Computed properties of Ti4Fe4CoIr3In4 (P-43m)

Ti4Fe4CoIr3In4 was derived from TiFeIrIn (F-43m) by replacing 25% of the Ir by Co in an ordered pattern.

r2SCAN: meta-GGA DFT (VASP), gave the structure
PBEsol: plane-wave DFT (VASP), relaxed for itself
SevenNet-0: machine-learned potential, relaxed for itself
OFR2: meta-GGA DFT (VASP), at the r2SCAN geometry

Computing times, on virtual CPUs of a shared Intel Xeon server
Method | k-points | One run
r2SCAN (VASP) | 5×5×5 | not given
r2SCAN (GPAW) | 5×5×5 | 21 min on 8 CPUs
PBEsol (VASP) | 5×5×5 | not given
OFR2 (VASP) | 5×5×5 | not given
SevenNet-0 | n/a | under 1 s on 1 CPU
One run is the wall time to compute the 16-atom cell from scratch, at fixed geometry with those k-points, plus any analysis of its bands, orbitals and charges, which differs between methods.

r2SCAN tends to overstate a metal's moments. OFR2 is an orbital-free form of r2SCAN, made for metals, which takes the density's Laplacian in place of the kinetic energy density. The density of states is a broadened average over interpolated bands, and can be 20% or more from the value at the Fermi level itself. The spins were started parallel, and another order may lie lower.

data_Ti4Fe4CoIr3In4
_symmetry_space_group_name_H-M 'P-43m'
_symmetry_Int_Tables_number 215
_cell_length_a 6.243
_cell_length_b 6.243
_cell_length_c 6.243
_cell_angle_alpha 90
_cell_angle_beta 90
_cell_angle_gamma 90
loop_
_atom_site_label
_atom_site_fract_x
_atom_site_fract_y
_atom_site_fract_z
Ti1 0.2497 0.2497 0.7503
Fe1 0.5 0.5 0.5
Fe2 0 0 0.5
In1 0.2429 0.2429 0.2429
Co1 0 0 0
Ir1 0 0.5 0.5

Property | Method and value
Formation energy (eV/atom) | PBEsol gives −0.340, SevenNet-0 gives −0.353
Spin moment per atom (μB) | PBEsol gives 0.02, OFR2 gives 0.28
Volume per atom (Å³) | PBEsol gives 14.21, SevenNet-0 gives 15.05
Density of states within 0.4 eV of E_F (states/eV per atom) | PBEsol gives 0.41, OFR2 gives 0.91

At 0 K, SevenNet-0 finds it unstable, with imaginary vibration at the zone centre (down to 55i cm⁻¹).